Relaxed structures: Sn5S3Se7

Shear strain was applied to Sn5S3Se7 between [010] and [100]. The strain is the decrease of the right angle between them, in hundredths of a radian. Indices refer to the conventional cell of the ordered crystal (Cm). On the hexagonal axes of the simpler crystal in which S and Se aren't told apart, [010] is of the type <11-20>. Only the atoms relaxed in the strained cells.

Sn5S3Se7 (Cm), relaxed in PBE+D3(BJ) (VASP):
{"group": "Cm", "cell": {"a": 22.963, "b": 3.792, "c": 8.877, "beta": 106.46}, "sites": [["S", "2a", 0.1828, 0, 0.8788], ["S", "2a", 0.2184, 0, 0.3229], ["S", "2a", 0.4819, 0.5, 0.2784], ["Se", "2a", 0.0141, 0, 0.7077], ["Se", "2a", 0.0891, 0.5, 0.0977], ["Se", "2a", 0.1127, 0.5, 0.5033], ["Se", "2a", 0.2862, 0.5, 0.6974], ["Se", "2a", 0.3112, 0.5, 0.1079], ["Se", "2a", 0.3883, 0, 0.494], ["Se", "2a", 0.4137, 0, 0.9067], ["Sn", "2a", 0.0013, 0, 0.0039], ["Sn", "2a", 0.1017, 0.5, 0.8013], ["Sn", "2a", 0.1993, 0, 0.5988], ["Sn", "2a", 0.2995, 0.5, 0.4019], ["Sn", "2a", 0.3999, 0, 0.1992]]}

Sn5S3Se7 (Cm), +1.2% shear strain between [010] and [100], relaxed in PBE+D3(BJ) (VASP):
15
Lattice="3.7919 0.0227 0 0.0151 2.5151 8.5138 -1.9648 -11.4928 -0.0012" pbc="T T T"
Se 1.893 -1.736 0.794
S 1.846 -6.968 1.031
Sn -0.053 -8.646 1.691
Se 1.842 -10.411 2.487
Se -0.033 -4.148 2.576
Sn 1.861 -5.885 3.415
Se -0.036 -7.644 4.228
Se 1.879 -1.28 4.308
Sn -0.019 -3.1 5.092
S 1.876 -4.753 5.764
S 0.001 1.398 6.143
Sn 1.895 -0.273 6.817
Se -0.002 -2.092 7.595
Se -0.054 -7.166 7.681
Sn 1.84 -8.935 8.48

Sn5S3Se7 (Cm), +2.4% shear strain between [010] and [100], relaxed in PBE+D3(BJ) (VASP):
15
Lattice="3.7919 0.0455 0 0.0302 2.5151 8.5138 -2.0337 -11.5041 -0.0012" pbc="T T T"
Se 1.891 -1.724 0.794
S 1.797 -6.956 1.031
Sn -0.105 -8.646 1.69
Se 1.788 -10.4 2.487
Se -0.066 -4.148 2.576
Sn 1.826 -5.874 3.415
Se -0.071 -7.645 4.228
Se 1.863 -1.269 4.308
Sn -0.037 -3.1 5.092
S 1.855 -4.742 5.764
S 0.001 1.398 6.144
Sn 1.893 -0.262 6.818
Se -0.004 -2.093 7.595
Se -0.108 -7.166 7.681
Sn 1.785 -8.924 8.48

Sn5S3Se7 (Cm), +3.6% shear strain between [010] and [100], relaxed in PBE+D3(BJ) (VASP):
15
Lattice="3.7919 0.0682 0 0.0453 2.5151 8.5138 -2.1026 -11.5155 -0.0012" pbc="T T T"
Se 1.888 -1.713 0.794
S 1.747 -6.944 1.031
Sn -0.157 -8.646 1.69
Se 1.735 -10.389 2.486
Se -0.099 -4.148 2.576
Sn 1.792 -5.863 3.416
Se -0.107 -7.645 4.228
Se 1.846 -1.257 4.308
Sn -0.056 -3.1 5.092
S 1.835 -4.73 5.764
S 0.001 1.398 6.144
Sn 1.892 -0.251 6.818
Se -0.006 -2.093 7.595
Se -0.163 -7.166 7.681
Sn 1.728 -8.913 8.479
